Crystal record: BaCuSnSb (Cmcm)

The starting structure is a calculated one, made by putting other elements into a structure from the Materials Project or the Crystallography Open Database and relaxing it with the learned potential PET-OMat.

r2SCAN: meta-GGA DFT, gave the structure
PBEsol: plane-wave DFT, relaxed for itself
PET-MAD-S 1.6: machine-learned potential, relaxed for itself
HISS: hybrid DFT, at the r2SCAN geometry

Computing times, on virtual CPUs of a shared Intel Xeon server
Method | k-points | One run
r2SCAN | 7×7×7 | 4.6 min on 4 CPUs
PBEsol | 7×7×7 | 2 min on 6 CPUs
r2SCAN+rVV10 | 7×7×7 | 6.2 min on 1 CPU
HSE06 | 7×7×7 | 5.1 min on 12 CPUs
HISS | 7×7×7 | 5.2 min on 12 CPUs
PET-MAD-S 1.6 | n/a | under 1 s on 1 CPU
One run is the wall time to compute the 8-atom cell from scratch, at fixed geometry with those k-points, plus any analysis of its bands, orbitals and charges, which differs between methods.

HISS tends to make a metal's bands too wide and its moments too large, so a GGA is often nearer to measurement. HISS is a doubly range-separated hybrid on PBE, with exact exchange only at middle range. The density of states is a broadened average over interpolated bands, and can be 20% or more from the value at the Fermi level itself.

The crystal is orthorhombic (Cmcm). Its primitive cell in extended XYZ format, in Å:
8
Lattice="0 0 -4.8628 -4.8069 0 0 -2.4035 9.4266 0" pbc="T T T"
Cu -4.807 5.989 -3.647
Cu -2.403 3.438 -1.216
Sn -2.403 4.708 -3.647
Sn -4.807 4.719 -1.216
Sb -4.807 8.624 -3.647
Sb -2.403 0.803 -1.216
Ba -4.807 1.966 -3.647
Ba -2.403 7.461 -1.216

Property | r2SCAN | PBEsol | PET-MAD-S 1.6 | HISS
Formation energy (eV/atom) | −0.584 | −0.551 | −0.607 | n/a
Volume per atom (Å³) | 27.54 | 26.45 | 27.43 | n/a
Bulk modulus (GPa) | n/a | 54 | 51 | n/a
Density of states at E_F (states/eV per atom) | 0.36 | 0.38 | n/a | 0.29
Shear modulus (GPa) | n/a | 25 | 24 | n/a
Debye temperature from elasticity (K) | n/a | 212 | 207 | n/a
Highest phonon at Γ (cm⁻¹) | n/a | 178 | 167 | n/a

It has no band gap in r2SCAN. It has none in HSE06 or HISS either.

At 0 K, PBEsol finds no imaginary vibration at the zone centre.